Relaxed structures: Sn3Si4Ge7

In Sn3Si4Ge7, every Sn atom was replaced by Hf or Pb. Each began in the structure of Sn3Si4Ge7, and the atoms and the lattice relaxed within its symmetry.

Pb3Si4Ge7 (Cm), held on the lattice of Sn3Si4Ge7, relaxed in PBEsol (GPAW):
{"group": "Cm", "cell": {"a": 17.772, "b": 4.092, "c": 10.022, "beta": 111.84}, "sites": [["Ge", "2a", 0.008, 0, 0.7581], ["Ge", "2a", 0.0735, 0.5, 0.492], ["Ge", "2a", 0.12, 0, 0.1587], ["Ge", "2a", 0.2172, 0.5, 0.8705], ["Ge", "2a", 0.3062, 0, 0.6228], ["Ge", "2a", 0.3522, 0.5, 0.3413], ["Ge", "2a", 0.4207, 0, 0.0107], ["Pb", "2a", 0.1519, 0, 0.4395], ["Pb", "2a", 0.207, 0.5, 0.1307], ["Pb", "2a", 0.4288, 0, 0.2834], ["Si", "2a", 0.0744, 0.5, 0.7284], ["Si", "2a", 0.2835, 0, 0.8434], ["Si", "2a", 0.3698, 0.5, 0.5886], ["Si", "2a", 0.487, 0.5, 0.9819]]}
